WTa2Mo3 (Cmm2)

WTa2Mo3 was modelled from TiTa2Mo3 (Cmm2; itself made from Mo by substitution) by replacing Ti by W.

How was it computed?
r2SCAN: meta-GGA DFT, gave the structure
HSE06: hybrid DFT, relaxed for itself

Computing times, on virtual CPUs of a shared AMD EPYC server
Method | k-points | One run
r2SCAN | 14×14×3 | 59 s on 1 CPU
r2SCAN+SOC | 14×14×3 | 99 s on 2 CPUs
HSE12s | 11×11×3 | 66 s on 4 CPUs
HSE06 | 11×11×3 | 71 s on 4 CPUs
One run is the wall time to compute the 6-atom cell from scratch, at fixed geometry with those k-points, plus any analysis of its bands, orbitals and charges, which differs between methods.

The plasma energy is the unscreened one, from the bands' slopes on the Fermi surface, which was sampled on a fine grid of its own, and not on the k-mesh. It is not the plasmon's energy, which is shifted by transitions between bands. Among metals that have been measured, Drude fits to optical data mostly come within 10% of such values for simple and noble metals. They are up to about 40% lower for transition metals and their compounds, and lower still for strongly correlated ones. The mean over directions is a root mean square. Spin-orbit coupling can matter with Ta and W: in tests on metals with 5d elements, it lowered the plasma energy by 5% typically and 17% at most. The resistivity is only the part that phonons cause in a perfect, ordered crystal, by the Boltzmann equation with harmonic phonons and no thermal expansion. In tests, half of 74 compounds measured 1.1 to 2 times r2SCAN's value, or 1.2 to 2.1 times PBEsol's, in part from their defects. A quarter measured more, carbides often several times as much, and a few about a third less than was computed. Spin-orbit coupling is left out, and can matter with Ta or W: in tests with Ta, W, Re, Ir and Pt, leaving it out put the resistivity 4 to 36% low. The mean over directions is the inverse of the mean conductivity, and is near a polycrystal's value. HSE06 tends to make a metal's bands too wide and its moments too large, so a GGA is often nearer to measurement.

Where are the atoms?
The crystal is orthorhombic (Cmm2). Its primitive cell in POSCAR format:
WTa2Mo3
1.0
1.5929 -2.2889 0
1.5929 2.2889 0
0 0 13.4976
W Mo Ta
1 3 2
Direct
0 0 0.0076
0.5 0.5 0.4926
0 0 0.3317
0.5 0.5 0.1696
0.5 0.5 0.8385
0 0 0.6601

What does the calculation predict?
Formation energy (eV/atom): r2SCAN gives −0.042, HSE06 gives −0.039
Volume per atom (Å³): r2SCAN gives 16.40, HSE06 gives 16.27
Resistivity from phonons at 300 K (mean over directions), in μΩ cm: r2SCAN gives 7.2
Drude plasma energy (mean over directions), in eV: r2SCAN gives 6.61

It has no band gap in r2SCAN, and the states at the Fermi level are mainly Mo d and Ta d. It has none in HSE12s or HSE06 either.

What is known of its stability?
At 0 K, r2SCAN finds no imaginary vibration in a supercell of 300 atoms.